Relaxed structures: K2HN3C3O3

One point defect at a time was put into K2HN3C3O3: C vacancy (site 1 of 2); H interstitial. The perfect cell has 24 atoms. Its lattice was held, and the atoms relaxed.

A neutral C vacancy (site 1 of 2) in K2HN3C3O3 (Cmcm), 24-atom cell, relaxed in HSE06 (VASP):
23
Lattice="0 6.6273 0 0 0 7.0464 6.5834 -3.3136 0" pbc="T T T"
K 2.244 -0.031 0.003
O 6.354 -2.755 1.337
O 2.155 4.369 1.648
C 1.201 3.53 1.746
N 6.459 0.614 1.834
N 1.391 2.203 1.812
O 4.527 -0.705 1.937
C 5.765 -0.513 1.927
H 6.463 3.093 1.912
N 0.102 1.715 2.094
K 3.992 3.631 3.537
K 2.384 0.134 3.587
O 6.446 3.085 4.977
C 6.459 1.821 5.128
N 5.259 1.188 5.23
N 1.087 4.517 5.176
H 6.491 -1.81 5.318
C 5.279 -0.141 5.323
O 2.153 2.498 5.281
C 1.096 3.185 5.269
O 4.231 -0.847 5.378
N 6.483 -0.789 5.35
K 4.068 3.46 6.924

A neutral C vacancy (site 1 of 2) in K2HN3C3O3 (Cmcm), 24-atom cell, relaxed in PBEsol (VASP):
23
Lattice="0 6.5897 0 0 0 6.8591 6.5584 -3.2948 0" pbc="T T T"
O 6.353 -2.774 1.297
O 2.135 4.406 1.635
C 1.183 3.551 1.719
O 4.478 -0.73 1.848
N 6.405 0.635 1.797
N 1.393 2.214 1.782
C 5.721 -0.513 1.867
H 6.453 3.028 1.895
N 0.107 1.709 2.047
K 3.972 3.592 3.448
K 2.379 0.117 3.467
O 6.439 3.091 4.789
C 6.446 1.818 4.972
N 1.102 4.493 5.043
N 5.238 1.189 5.075
C 1.107 3.153 5.145
H 6.466 -1.843 5.167
O 4.196 -0.855 5.223
N 6.462 -0.803 5.218
C 5.255 -0.147 5.175
O 2.171 2.458 5.168
K 2.238 0.002 6.844
K 4.044 3.48 6.771

A neutral C vacancy (site 1 of 2) in K2HN3C3O3 (Cmcm), 24-atom cell, relaxed in r2SCAN (VASP):
23
Lattice="0 6.6225 0 0 0 6.8085 6.5511 -3.3112 0" pbc="T T T"
O 6.396 -2.748 1.282
O 2.091 4.493 1.618
N 6.368 0.656 1.748
C 1.164 3.618 1.701
O 4.486 -0.751 1.796
C 5.717 -0.502 1.833
N 1.414 2.293 1.793
H 6.477 3.105 1.881
N 0.13 1.754 2.069
K 2.361 0.106 3.421
K 3.957 3.576 3.407
O 6.421 3.054 4.771
C 6.431 1.785 4.941
N 5.222 1.154 5.027
N 1.097 4.479 5.011
C 5.243 -0.179 5.134
O 2.161 2.448 5.149
C 1.102 3.143 5.125
H 6.457 -1.851 5.166
O 4.193 -0.893 5.157
N 6.451 -0.829 5.215
K 4.053 3.488 6.738
K 2.248 0.028 6.764

A neutral H interstitial in K2HN3C3O3 (Cmcm), 24-atom cell, spin-polarized, relaxed in HSE06 (VASP):
25
Lattice="0 6.6273 0 0 0 7.0464 6.5834 -3.3136 0" pbc="T T T"
K 4.047 3.462 0.022
O 6.442 -2.863 1.588
C 6.445 -1.59 1.655
N 5.236 -0.966 1.671
C 5.234 0.367 1.714
N 6.437 1.022 1.744
O 4.181 1.061 1.733
H 6.436 2.042 1.739
N 1.063 2.348 1.696
C 1.058 3.681 1.716
O 2.104 4.384 1.712
K 2.163 0.088 3.386
K 4.081 3.521 3.402
O 6.557 2.846 5.03
O 4.419 -1.101 5.242
H 0.135 1.206 5.229
O 2.458 2.216 5.19
N 1.313 4.291 5.186
C 0.16 4.9 5.184
C 5.519 -0.501 5.298
H 4.667 1.326 5.253
N 0.129 2.227 5.274
N 5.547 0.861 5.421
C 1.372 2.93 5.439
K 2.192 0.049 6.989

A neutral H interstitial in K2HN3C3O3 (Cmcm), 24-atom cell, spin-polarized, relaxed in PBEsol (VASP):
25
Lattice="0 6.5897 0 0 0 6.8591 6.5584 -3.2948 0" pbc="T T T"
K 4.083 3.41 0.019
O 6.433 -2.887 1.532
C 6.435 -1.599 1.587
N 5.221 -0.973 1.621
N 1.087 2.321 1.594
C 1.082 3.661 1.641
O 2.139 4.369 1.641
C 5.221 0.368 1.68
N 6.432 1.024 1.708
O 4.159 1.068 1.733
H 6.431 2.064 1.704
K 2.147 0.061 3.298
K 4.097 3.502 3.297
O 6.503 2.883 4.922
O 4.367 -1.109 5.114
H 0.125 1.171 5.112
H 4.591 1.326 5.073
O 2.45 2.204 5.077
N 1.293 4.277 5.062
C 0.126 4.902 5.073
C 5.469 -0.493 5.18
N 0.118 2.216 5.153
C 1.35 2.925 5.202
N 5.477 0.878 5.328
K 2.22 0.023 6.81

A neutral H interstitial in K2HN3C3O3 (Cmcm), 24-atom cell, spin-polarized, relaxed in r2SCAN (VASP):
25
Lattice="0 6.6225 0 0 0 6.8085 6.5511 -3.3112 0" pbc="T T T"
K 4.087 3.429 0
O 6.435 -2.875 1.545
C 6.439 -1.594 1.601
N 5.222 -0.97 1.618
N 1.098 2.34 1.626
C 1.091 3.678 1.648
O 2.139 4.387 1.633
C 5.224 0.368 1.669
N 6.433 1.024 1.7
O 4.168 1.069 1.701
H 6.432 2.046 1.694
K 2.166 0.048 3.29
K 4.094 3.491 3.266
O 6.483 2.875 4.894
O 4.345 -1.1 5.044
H 4.587 1.329 5.034
O 2.433 2.22 5.011
N 1.285 4.305 5.018
C 0.122 4.916 5.021
C 5.448 -0.494 5.114
H 0.112 1.21 5.057
N 0.098 2.234 5.097
C 1.345 2.944 5.234
N 5.465 0.873 5.255
K 2.206 0.029 6.753
